Relaxed structures: Si3N4

Biaxial strain was applied to Si3N4 in the (11-20) plane. Positive strain is tensile. The atoms and the rest of the lattice relaxed, so that the only stress is the imposed one.

Si3N4 (P31c), +1.5% biaxial strain in the (11-20) plane, relaxed in PBEsol (Quantum ESPRESSO):
{"group": "Cc", "cell": {"a": 7.697, "b": 13.668, "c": 5.72, "beta": 90.16}, "sites": [["N", "4a", 0.001, 0.3331, 0.3558], ["N", "4a", 0.1321, 0.4777, 0.0323], ["N", "4a", 0.15, 0.1947, 0.0307], ["N", "4a", 0.2183, 0.1721, 0.5288], ["N", "4a", 0.3157, 0.0034, 0.7676], ["N", "4a", 0.3392, 0.3432, 0.2654], ["N", "4a", 0.3444, 0.3403, 0.7667], ["N", "4a", 0.4988, 0.5, 0.5119], ["Si", "4a", 0.0305, 0.4578, 0.3047], ["Si", "4a", 0.1748, 0.2551, 0.3013], ["Si", "4a", 0.2111, 0.0434, 0.5122], ["Si", "4a", 0.296, 0.2151, 0.8013], ["Si", "4a", 0.3299, 0.4155, 0.012], ["Si", "4a", 0.4582, 0.3742, 0.5131]]}

Si3N4 (P31c), +3% biaxial strain in the (11-20) plane, relaxed in PBEsol (Quantum ESPRESSO):
{"group": "Cc", "cell": {"a": 7.624, "b": 13.87, "c": 5.805, "beta": 90.3}, "sites": [["N", "4a", 0.0018, 0.3329, 0.3521], ["N", "4a", 0.1308, 0.4779, 0.0333], ["N", "4a", 0.1505, 0.1948, 0.0305], ["N", "4a", 0.219, 0.172, 0.5269], ["N", "4a", 0.3143, 0.0045, 0.7697], ["N", "4a", 0.34, 0.3439, 0.2658], ["N", "4a", 0.3445, 0.3402, 0.7683], ["N", "4a", 0.4977, 0.4999, 0.5131], ["Si", "4a", 0.0313, 0.4569, 0.3053], ["Si", "4a", 0.1762, 0.2546, 0.2992], ["Si", "4a", 0.2118, 0.0437, 0.5131], ["Si", "4a", 0.295, 0.2156, 0.7991], ["Si", "4a", 0.3296, 0.415, 0.0127], ["Si", "4a", 0.4575, 0.375, 0.5147]]}

Si3N4 (P31c), +3% biaxial strain in the (11-20) plane, other dimensions held, relaxed in PBEsol (Quantum ESPRESSO):
{"group": "Cc", "cell": {"a": 7.775, "b": 13.87, "c": 5.805, "beta": 90.0}, "sites": [["N", "4a", 0.0009, 0.3331, 0.3496], ["N", "4a", 0.1314, 0.4778, 0.0312], ["N", "4a", 0.1504, 0.195, 0.0298], ["N", "4a", 0.2185, 0.1724, 0.5278], ["N", "4a", 0.3145, 0.0048, 0.7701], ["N", "4a", 0.3377, 0.3445, 0.2679], ["N", "4a", 0.3471, 0.3401, 0.7694], ["N", "4a", 0.4987, 0.4999, 0.5137], ["Si", "4a", 0.0301, 0.4576, 0.3033], ["Si", "4a", 0.1749, 0.2554, 0.2999], ["Si", "4a", 0.2109, 0.0436, 0.5138], ["Si", "4a", 0.2964, 0.2154, 0.7997], ["Si", "4a", 0.3298, 0.4158, 0.0134], ["Si", "4a", 0.4587, 0.3743, 0.5144]]}
